VCrB4 (Immm)

This crystal was built from VB2 (P6/mmm) by replacing 50% of the V by Cr in an ordered pattern.

Quantum ESPRESSO relaxed the cell in PBEsol, with GBRV 1.5 ultrasoft PBEsol pseudopotentials, cutoffs of 40 Ry for the orbitals and 320 Ry for the density, and Gaussian smearing of 0.1 eV. A copy was also relaxed with the machine-learned potential MACE-MPA-0.

Computing times, on virtual CPUs of a shared server
Method | k-points | One run
PBEsol (Quantum ESPRESSO) | 13×13×13 | 69 s on 6 CPUs
LAK (VASP) | 13×13×13 | not given
MACE-MPA-0 | n/a | under 1 s on 1 CPU
One run is the wall time to compute the 6-atom cell from scratch, at fixed geometry with those k-points, plus any analysis of its bands, orbitals and charges, which differs between methods.

The properties listed below are for a state with no moment on Cr. The plasma energy is the unscreened one, from the bands' slopes on the Fermi surface, which was sampled on a fine grid of its own, and not on the k-mesh. It is not the plasmon's energy, which is shifted by transitions between bands. Among metals that have been measured, Drude fits to optical data mostly come within 10% of such values for simple and noble metals. They are up to about 40% lower for transition metals and their compounds, and lower still for strongly correlated ones. The mean over directions is a root mean square. The product ρλ of resistivity and mean free path follows from the Fermi surface alone, which was sampled on a fine grid of its own, and not on the k-mesh. It assumes one mean free path λ for all electrons, and gives neither ρ nor λ by itself. The smaller it is, the less resistivity a thin film's or wire's surfaces add. As a guide to real films it is rough: among metals that have been measured, fits to resistivity against thickness match it for some, and are larger for most, at times tenfold. The mean over directions is a harmonic one.

Property | PBEsol | MACE-MPA-0
Formation energy (eV/atom) | −0.591 | −0.534
Volume per atom (Å³) | 7.50 | 7.62
Drude plasma energy (mean over directions), in eV | 4.55 | n/a
Resistivity times mean free path, ρλ (mean over directions), in 10⁻¹⁶ Ω m² | 10.12 | n/a

It has no band gap in PBEsol, and the states at the Fermi level are mainly Cr d and V d.

The measured lattice constant a is 2.99 Å (Moskowitz et al., 1954; on samples of about this composition whose sites are disordered), while PBEsol gives 2.977 Å for the parent's cell size. The measured lattice constant c is 3.045 Å (Moskowitz et al., 1954; on samples of about this composition whose sites are disordered), while PBEsol gives 2.940 Å for the parent's cell size.

At 0 K, MACE-MPA-0 finds no imaginary vibration in a supercell of 48 atoms. Its PBEsol energy of mixing from VB2 and CrB2 in the P6/mmm structure is −6 meV/atom.

{"space_group": "Immm (No. 71)", "abc_angstrom": [2.977, 5.14, 5.881], "angles": [90, 90, 90], "sites": [["B", "8l", 0, 0.3331, 0.2493], ["Cr", "2a", 0, 0, 0], ["V", "2c", 0, 0, 0.5]]}